Relaxed structures: BN

Biaxial strain was applied to BN in the (0001) plane. Positive strain is tensile. The atoms and the rest of the lattice relaxed, so that the only stress is the imposed one.

BN (P-6m2), +1% biaxial strain in the (0001) plane, relaxed in r2SCAN+rVV10 (VASP):
{"group": "P-6m2", "cell": {"a": 2.527, "c": 6.455}, "sites": [["B", "1a", 0, 0, 0], ["B", "1f", "2/3", "1/3", 0.5], ["N", "1d", "1/3", "2/3", 0.5], ["N", "1e", "2/3", "1/3", 0]]}

BN (P-6m2), +1% biaxial strain in the (0001) plane, relaxed in LDA (CP2K):
{"group": "P-6m2", "cell": {"a": 2.515, "c": 6.492}, "sites": [["B", "1a", 0, 0, 0], ["B", "1f", "2/3", "1/3", 0.5], ["N", "1d", "1/3", "2/3", 0.5], ["N", "1e", "2/3", "1/3", 0]]}

BN (P-6m2), +2% biaxial strain in the (0001) plane, relaxed in r2SCAN+rVV10 (VASP):
{"group": "P-6m2", "cell": {"a": 2.552, "c": 6.458}, "sites": [["B", "1a", 0, 0, 0], ["B", "1f", "2/3", "1/3", 0.5], ["N", "1d", "1/3", "2/3", 0.5], ["N", "1e", "2/3", "1/3", 0]]}

BN (P-6m2), +2% biaxial strain in the (0001) plane, relaxed in LDA (CP2K):
{"group": "P-6m2", "cell": {"a": 2.54, "c": 6.491}, "sites": [["B", "1a", 0, 0, 0], ["B", "1f", "2/3", "1/3", 0.5], ["N", "1d", "1/3", "2/3", 0.5], ["N", "1e", "2/3", "1/3", 0]]}

BN (P-6m2), +3% biaxial strain in the (0001) plane, relaxed in r2SCAN+rVV10 (VASP):
{"group": "P-6m2", "cell": {"a": 2.577, "c": 6.457}, "sites": [["B", "1a", 0, 0, 0], ["B", "1f", "2/3", "1/3", 0.5], ["N", "1d", "1/3", "2/3", 0.5], ["N", "1e", "2/3", "1/3", 0]]}

BN (P-6m2), +3% biaxial strain in the (0001) plane, relaxed in LDA (GPAW):
{"group": "P-6m2", "cell": {"a": 2.563, "c": 6.376}, "sites": [["B", "1a", 0, 0, 0], ["B", "1f", "2/3", "1/3", 0.5], ["N", "1d", "1/3", "2/3", 0.5], ["N", "1e", "2/3", "1/3", 0]]}

BN (P-6m2), +3% biaxial strain in the (0001) plane, other dimensions held, relaxed in r2SCAN+rVV10 (VASP):
{"group": "P-6m2", "cell": {"a": 2.577, "c": 6.45}, "sites": [["B", "1a", 0, 0, 0], ["B", "1f", "2/3", "1/3", 0.5], ["N", "1d", "1/3", "2/3", 0.5], ["N", "1e", "2/3", "1/3", 0]]}

BN (P-6m2), +3% biaxial strain in the (0001) plane, other dimensions held, relaxed in LDA (CP2K):
{"group": "P-6m2", "cell": {"a": 2.565, "c": 6.492}, "sites": [["B", "1a", 0, 0, 0], ["B", "1f", "2/3", "1/3", 0.5], ["N", "1d", "1/3", "2/3", 0.5], ["N", "1e", "2/3", "1/3", 0]]}
